Computed properties of GeYSbS4 (I-4m2)

This crystal was modelled from GeBiSbTe4 (I-4m2; itself made from GeSb2Te4 by substitution) by replacing Te by S, then replacing Bi by Y.

GPAW relaxed the cell in PBE, with GPAW's PBE PAW data sets, plane waves to 550 eV, Gaussian smearing of 0.1 eV. A copy was also relaxed with the machine-learned potential PET-MAD-S 1.6.

Computing times, on virtual CPUs of a shared server
Method | k-points | One run
PBE (GPAW) | 9×9×9 | 6.6 min on 2 CPUs
PET-MAD-S 1.6 | n/a | under 1 s on 1 CPU
One run is the wall time to compute the 7-atom cell from scratch, at fixed geometry with those k-points, plus any analysis of its bands, orbitals and charges, which differs between methods.

A machine-learned potential finds that this structure, once disturbed, distorts and gains at least 48 meV per atom. The formation energy's elemental references include the S8 molecule.

The crystal is tetragonal (I-4m2). Its primitive cell in extended XYZ format, in Å:
7
Lattice="-2.7468 2.7468 5.4475 2.7468 -2.7468 5.4475 2.7468 2.7468 -5.4475" pbc="T T T"
Ge 0 0 0
Sb 0 0 5.448
S 2.747 0 5.445
S 0 0 2.711
S 2.747 0 0.002
S 0 0 8.184
Y 2.747 0 2.724

Y has 6 S at 2.72 to 2.75 Å; Ge has 6 S at 2.71 to 2.75 Å; Sb has 6 S at 2.74 to 2.75 Å.

Method | Formation energy (eV/atom) | Volume per atom (Å³)
PBE | −0.830 | 23.49
PET-MAD-S 1.6 | −0.942 | 23.41

It has no band gap in PBE.

At 0 K, PET-MAD-S 1.6 finds it unstable, with imaginary vibration at the zone centre (down to 197i cm⁻¹).